Relaxed structures: In2GaSb3

Biaxial strain was applied to In2GaSb3 in the (10-10) plane. Positive strain is tensile. Indices refer to the conventional cell of the ordered crystal (P3m1). On the cubic axes of the simpler crystal in which Ga and In aren't told apart, (10-10) is of the type {211}. The atoms and the rest of the lattice relaxed, so that the only stress is the imposed one.

In2GaSb3 (P3m1), +1.5% biaxial strain in the (10-10) plane, relaxed in PBEsol (VASP):
{"group": "Cm", "cell": {"a": 7.737, "b": 4.585, "c": 11.247, "beta": 90.49}, "sites": [["Ga", "2a", 0.3341, 0, 0.6665], ["In", "2a", 0.0013, 0, 0.9931], ["In", "2a", 0.1677, 0.5, 0.3373], ["Sb", "2a", 0.1655, 0.5, 0.0848], ["Sb", "2a", 0.332, 0, 0.4285], ["Sb", "2a", 0.4993, 0.5, 0.7397]]}

In2GaSb3 (P3m1), +3% biaxial strain in the (10-10) plane, relaxed in PBEsol (VASP):
{"group": "Cm", "cell": {"a": 7.656, "b": 4.653, "c": 11.414, "beta": 90.94}, "sites": [["Ga", "2a", 0.3346, 0, 0.6658], ["In", "2a", 0.0026, 0, 0.9927], ["In", "2a", 0.1691, 0.5, 0.3368], ["Sb", "2a", 0.1645, 0.5, 0.0853], ["Sb", "2a", 0.3308, 0, 0.429], ["Sb", "2a", 0.4984, 0.5, 0.7403]]}

In2GaSb3 (P3m1), +4.5% biaxial strain in the (10-10) plane, relaxed in PBEsol (VASP):
{"group": "Cm", "cell": {"a": 7.569, "b": 4.72, "c": 11.58, "beta": 91.28}, "sites": [["Ga", "2a", 0.3352, 0, 0.6653], ["In", "2a", 0.0044, 0, 0.9922], ["In", "2a", 0.1707, 0.5, 0.3363], ["Sb", "2a", 0.1633, 0.5, 0.0858], ["Sb", "2a", 0.3295, 0, 0.4295], ["Sb", "2a", 0.4969, 0.5, 0.7409]]}

In2GaSb3 (P3m1), +4.5% biaxial strain in the (10-10) plane, other dimensions held, relaxed in PBEsol (VASP):
{"group": "Cm", "cell": {"a": 7.824, "b": 4.72, "c": 11.579, "beta": 90.0}, "sites": [["Ga", "2a", 0.3342, 0, 0.6654], ["In", "2a", 0.0025, 0, 0.9936], ["In", "2a", 0.1695, 0.5, 0.3373], ["Sb", "2a", 0.1643, 0.5, 0.085], ["Sb", "2a", 0.3312, 0, 0.4282], ["Sb", "2a", 0.4983, 0.5, 0.7405]]}
